Relaxed structures: Pt2Si

In Pt2Si, a fraction x of the Si atoms was replaced by Ge. Every composition used one cell of 12 atoms with 4 of these sites, and the atoms and the lattice relaxed.

Pt2Ge (I4/mmm), relaxed in PBEsol (VASP):
{"group": "I4/mmm", "cell": {"a": 3.94, "c": 6.352}, "sites": [["Ge", "2a", 0, 0, 0], ["Pt", "4d", 0, 0.5, 0.25]]}
